Crystal record: AgCu5Zn4 (P4/mmm)

The starting structure is a calculated one from the Alexandria database (agm003642626).

The geometry is from r2SCAN (our DFT code, 500 eV cutoff) under symmetry constraints. Values from PBEsol (our DFT code) and the machine-learned potential SevenNet-0 follow a separate relaxation.

Computing times, on virtual CPUs of a shared AMD EPYC server
Method | k-points | One run
r2SCAN (our DFT code) | 11×11×2 | 50 s on 1 CPU
r2SCAN (VASP) | 11×11×2 | not given
PBEsol (our DFT code) | 11×11×2 | 29 s on 1 CPU
r2SCAN+SOC (our DFT code) | 11×11×2 | 73 s on 2 CPUs
HSE06 (our DFT code) | 10×10×2 | 43 s on 6 CPUs
HSE12s (our DFT code) | 10×10×2 | 36 s on 6 CPUs
SevenNet-0 | n/a | under 1 s on 1 CPU
One run is the wall time to compute the 10-atom cell from scratch, at fixed geometry with those k-points, plus any analysis of its bands, orbitals and charges, which differs between methods.

The density of states is a broadened average over interpolated bands, and can be 20% or more from the value at the Fermi level itself.

The crystal is tetragonal (P4/mmm). Its primitive cell in fractional coordinates:
a, b, c = 2.955, 2.955, 14.683 Å; α, β, γ = 90°, 90°, 90°
Cu 0 0 0
Cu 0 0 0.1937
Cu 0 0 0.8063
Cu 0 0 0.3846
Cu 0 0 0.6154
Zn 0.5 0.5 0.0972
Zn 0.5 0.5 0.9028
Zn 0.5 0.5 0.2911
Zn 0.5 0.5 0.7089
Ag 0.5 0.5 0.5

At 0 K, PBEsol finds no imaginary vibration at the zone centre, though SevenNet-0 finds a vibration that is very soft or unstable.

Property | Method and value
Formation energy (eV/atom) | r2SCAN gives −0.062, PBEsol gives −0.063, SevenNet-0 gives −0.052
Volume per atom (Å³) | r2SCAN gives 12.82, PBEsol gives 12.65, SevenNet-0 gives 13.37
Bulk modulus (GPa) | PBEsol gives 137, SevenNet-0 gives 110
Density of states at E_F (states/eV per atom) | r2SCAN gives 0.25, PBEsol gives 0.27
Highest phonon at Γ (cm⁻¹) | PBEsol gives 212, SevenNet-0 gives 181

It has no band gap in r2SCAN. It has none in HSE06 or HSE12s either.